Relaxed structures: LiBr

In LiBr, one Br atom in 27 was replaced by Te or I. All runs used one cell of 54 atoms, in which the atoms and the lattice relaxed.

LiBr (F-43m), relaxed in r2SCAN+D3(BJ)-ATM (our DFT code):
{"group": "F-43m", "cell": {"a": 5.803}, "sites": [["Br", "4d", 0.25, 0.25, 0.75], ["Li", "4a", 0, 0, 0]]}

LiBr (F-43m), relaxed in B1WC (VASP):
{"group": "F-43m", "cell": {"a": 5.805}, "sites": [["Br", "4d", 0.25, 0.25, 0.75], ["Li", "4a", 0, 0, 0]]}

LiBr (F-43m), relaxed in LDA (SIESTA):
{"group": "F-43m", "cell": {"a": 5.733}, "sites": [["Br", "4d", 0.25, 0.25, 0.75], ["Li", "4a", 0, 0, 0]]}

Te substituting for Br in LiBr (F-43m), 1 in 27, spin-polarized, relaxed in r2SCAN (our DFT code):
{"group": "F-43m", "cell": {"a": 17.614}, "sites": [["Br", "16e", 0.0832, 0.0832, 0.4168], ["Br", "16e", 0.0833, 0.0833, 0.0833], ["Br", "24g", 0.0835, 0.25, 0.25], ["Br", "48h", 0.0815, 0.0815, 0.7505], ["Li", "4a", 0, 0, 0], ["Li", "16e", 0.1595, 0.1595, 0.6595], ["Li", "16e", 0.1667, 0.1667, 0.3333], ["Li", "24f", 0, 0, 0.3339], ["Li", "48h", 0.0003, 0.1667, 0.1667], ["Te", "4d", 0.25, 0.25, 0.75]]}

Te substituting for Br in LiBr (F-43m), 1 in 27, spin-polarized, relaxed in PBEsol (our DFT code):
{"group": "F-43m", "cell": {"a": 17.483}, "sites": [["Br", "16e", 0.0832, 0.0832, 0.4168], ["Br", "16e", 0.0834, 0.0834, 0.0834], ["Br", "24g", 0.0835, 0.25, 0.25], ["Br", "48h", 0.0816, 0.0816, 0.7506], ["Li", "4a", 0, 0, 0], ["Li", "16e", 0.1595, 0.1595, 0.6595], ["Li", "16e", 0.1667, 0.1667, 0.3333], ["Li", "24f", 0, 0, 0.3338], ["Li", "48h", 0.0003, 0.1668, 0.1668], ["Te", "4d", 0.25, 0.25, 0.75]]}

Te substituting for Br in LiBr (F-43m), 1 in 27, spin-polarized, relaxed in r2SCAN+D3(BJ)-ATM (our DFT code):
{"group": "F-43m", "cell": {"a": 17.478}, "sites": [["Br", "16e", 0.0832, 0.0832, 0.4168], ["Br", "16e", 0.0833, 0.0833, 0.0833], ["Br", "24g", 0.0835, 0.25, 0.25], ["Br", "48h", 0.0815, 0.0815, 0.7505], ["Li", "4a", 0, 0, 0], ["Li", "16e", 0.1594, 0.1594, 0.6594], ["Li", "16e", 0.1667, 0.1667, 0.3333], ["Li", "24f", 0, 0, 0.3339], ["Li", "48h", 0.0003, 0.1667, 0.1667], ["Te", "4d", 0.25, 0.25, 0.75]]}

Te substituting for Br in LiBr (F-43m), 1 in 27, spin-polarized, relaxed in B1WC (VASP):
{"group": "F-43m", "cell": {"a": 17.48}, "sites": [["Br", "16e", 0.0832, 0.0832, 0.4168], ["Br", "16e", 0.0834, 0.0834, 0.0834], ["Br", "24g", 0.0835, 0.25, 0.25], ["Br", "48h", 0.0816, 0.0816, 0.7506], ["Li", "4a", 0, 0, 0], ["Li", "16e", 0.1592, 0.1592, 0.6592], ["Li", "16e", 0.1667, 0.1667, 0.3333], ["Li", "24f", 0, 0, 0.3337], ["Li", "48h", 0.0003, 0.1668, 0.1668], ["Te", "4d", 0.25, 0.25, 0.75]]}

Te substituting for Br in LiBr (F-43m), 1 in 27, spin-polarized, relaxed in HSE06 (VASP):
{"group": "F-43m", "cell": {"a": 17.631}, "sites": [["Br", "16e", 0.0832, 0.0832, 0.4168], ["Br", "16e", 0.0833, 0.0833, 0.0833], ["Br", "24g", 0.0835, 0.25, 0.25], ["Br", "48h", 0.0816, 0.0816, 0.7504], ["Li", "4a", 0, 0, 0], ["Li", "16e", 0.1592, 0.1592, 0.6592], ["Li", "16e", 0.1667, 0.1667, 0.3333], ["Li", "24f", 0, 0, 0.3337], ["Li", "48h", 0.0003, 0.1667, 0.1667], ["Te", "4d", 0.25, 0.25, 0.75]]}

Te substituting for Br in LiBr (F-43m), 1 in 27, spin-polarized, relaxed in LDA (SIESTA):
{"group": "F-43m", "cell": {"a": 17.262}, "sites": [["Br", "16e", 0.0833, 0.0833, 0.4167], ["Br", "16e", 0.0834, 0.0834, 0.0834], ["Br", "24g", 0.0836, 0.25, 0.25], ["Br", "48h", 0.0815, 0.0815, 0.7508], ["Li", "4a", 0, 0, 0], ["Li", "16e", 0.1596, 0.1596, 0.6596], ["Li", "16e", 0.1667, 0.1667, 0.3333], ["Li", "24f", 0, 0, 0.334], ["Li", "48h", 0.0004, 0.1668, 0.1668], ["Te", "4d", 0.25, 0.25, 0.75]]}

I substituting for Br in LiBr (F-43m), 1 in 27, relaxed in r2SCAN (our DFT code):
{"group": "F-43m", "cell": {"a": 17.607}, "sites": [["Br", "16e", 0.0833, 0.0833, 0.4167], ["Br", "16e", 0.0833, 0.0833, 0.0833], ["Br", "24g", 0.0834, 0.25, 0.25], ["Br", "48h", 0.0818, 0.0818, 0.7503], ["I", "4d", 0.25, 0.25, 0.75], ["Li", "4a", 0, 0, 0], ["Li", "16e", 0.1609, 0.1609, 0.6609], ["Li", "16e", 0.1667, 0.1667, 0.3333], ["Li", "24f", 0, 0, 0.3337], ["Li", "48h", 0.0003, 0.1667, 0.1667]]}

I substituting for Br in LiBr (F-43m), 1 in 27, relaxed in PBEsol (our DFT code):
{"group": "F-43m", "cell": {"a": 17.48}, "sites": [["Br", "16e", 0.0833, 0.0833, 0.4167], ["Br", "16e", 0.0833, 0.0833, 0.0833], ["Br", "24g", 0.0834, 0.25, 0.25], ["Br", "48h", 0.0819, 0.0819, 0.7504], ["I", "4d", 0.25, 0.25, 0.75], ["Li", "4a", 0, 0, 0], ["Li", "16e", 0.1609, 0.1609, 0.6609], ["Li", "16e", 0.1667, 0.1667, 0.3333], ["Li", "24f", 0, 0, 0.3337], ["Li", "48h", 0.0003, 0.1667, 0.1667]]}

I substituting for Br in LiBr (F-43m), 1 in 27, relaxed in r2SCAN+D3(BJ)-ATM (our DFT code):
{"group": "F-43m", "cell": {"a": 17.473}, "sites": [["Br", "16e", 0.0833, 0.0833, 0.4167], ["Br", "16e", 0.0833, 0.0833, 0.0833], ["Br", "24g", 0.0834, 0.25, 0.25], ["Br", "48h", 0.0818, 0.0818, 0.7504], ["I", "4d", 0.25, 0.25, 0.75], ["Li", "4a", 0, 0, 0], ["Li", "16e", 0.1609, 0.1609, 0.6609], ["Li", "16e", 0.1667, 0.1667, 0.3333], ["Li", "24f", 0, 0, 0.3338], ["Li", "48h", 0.0003, 0.1667, 0.1667]]}

I substituting for Br in LiBr (F-43m), 1 in 27, relaxed in HSE06 (our DFT code):
{"group": "F-43m", "cell": {"a": 17.637}, "sites": [["Br", "16e", 0.0833, 0.0833, 0.4167], ["Br", "16e", 0.0833, 0.0833, 0.0833], ["Br", "24g", 0.0834, 0.25, 0.25], ["Br", "48h", 0.0819, 0.0819, 0.7503], ["I", "4d", 0.25, 0.25, 0.75], ["Li", "4a", 0, 0, 0], ["Li", "16e", 0.161, 0.161, 0.661], ["Li", "16e", 0.1667, 0.1667, 0.3333], ["Li", "24f", 0, 0, 0.3337], ["Li", "48h", 0.0003, 0.1667, 0.1667]]}

I substituting for Br in LiBr (F-43m), 1 in 27, relaxed in B1WC (VASP):
{"group": "F-43m", "cell": {"a": 17.475}, "sites": [["Br", "16e", 0.0833, 0.0833, 0.4167], ["Br", "16e", 0.0833, 0.0833, 0.0833], ["Br", "24g", 0.0834, 0.25, 0.25], ["Br", "48h", 0.0819, 0.0819, 0.7504], ["I", "4d", 0.25, 0.25, 0.75], ["Li", "4a", 0, 0, 0], ["Li", "16e", 0.1609, 0.1609, 0.6609], ["Li", "16e", 0.1667, 0.1667, 0.3333], ["Li", "24f", 0, 0, 0.3337], ["Li", "48h", 0.0003, 0.1667, 0.1667]]}

I substituting for Br in LiBr (F-43m), 1 in 27, relaxed in LDA (SIESTA):
{"group": "F-43m", "cell": {"a": 17.258}, "sites": [["Br", "16e", 0.0833, 0.0833, 0.4167], ["Br", "16e", 0.0833, 0.0833, 0.0833], ["Br", "24g", 0.0835, 0.25, 0.25], ["Br", "48h", 0.0818, 0.0818, 0.7506], ["I", "4d", 0.25, 0.25, 0.75], ["Li", "4a", 0, 0, 0], ["Li", "16e", 0.1608, 0.1608, 0.6608], ["Li", "16e", 0.1667, 0.1667, 0.3333], ["Li", "24f", 0, 0, 0.3337], ["Li", "48h", 0.0004, 0.1667, 0.1667]]}
